Relaxed structures: AcBr2I

In AcBr2I, every Ac atom was replaced by Al, Ce, Nd or Gd. Each began in the structure of AcBr2I, and the atoms and the lattice relaxed within its symmetry.

AlBr2I (Cmcm), unstable to distortion according to a learned potential, relaxed in PBEsol:
{"group": "Cmcm", "cell": {"a": 3.477, "b": 13.194, "c": 10.802}, "sites": [["Al", "4c", 0, 0.2906, 0.75], ["Br", "8f", 0, 0.1372, 0.0976], ["I", "4c", 0, 0.3705, 0.25]]}

AlBr2I (Cmcm), unstable to distortion according to a learned potential, relaxed in r2SCAN:
{"group": "Cmcm", "cell": {"a": 3.5, "b": 13.441, "c": 11.119}, "sites": [["Al", "4c", 0, 0.2916, 0.75], ["Br", "8f", 0, 0.1374, 0.1016], ["I", "4c", 0, 0.3671, 0.25]]}

GdBr2I (Cmcm), spin-polarized, relaxed in r2SCAN:
{"group": "Cmcm", "cell": {"a": 4.083, "b": 14.149, "c": 9.27}, "sites": [["Br", "8f", 0, 0.1609, 0.0711], ["Gd", "4c", 0, 0.2413, 0.75], ["I", "4c", 0, 0.421, 0.25]]}

CeBr2I (Cmcm), held on the lattice of AcBr2I, spin-polarized, relaxed in PBEsol:
{"group": "Cmcm", "cell": {"a": 4.716, "b": 11.996, "c": 9.308}, "sites": [["Br", "8f", 0, 0.1563, 0.0655], ["Ce", "4c", 0, 0.2546, 0.75], ["I", "4c", 0, 0.4385, 0.25]]}

CeBr2I (Cmcm), held on the lattice of AcBr2I, spin-polarized, relaxed in r2SCAN:
{"group": "Cmcm", "cell": {"a": 4.768, "b": 12.318, "c": 9.509}, "sites": [["Br", "8f", 0, 0.1573, 0.0657], ["Ce", "4c", 0, 0.2507, 0.75], ["I", "4c", 0, 0.4373, 0.25]]}
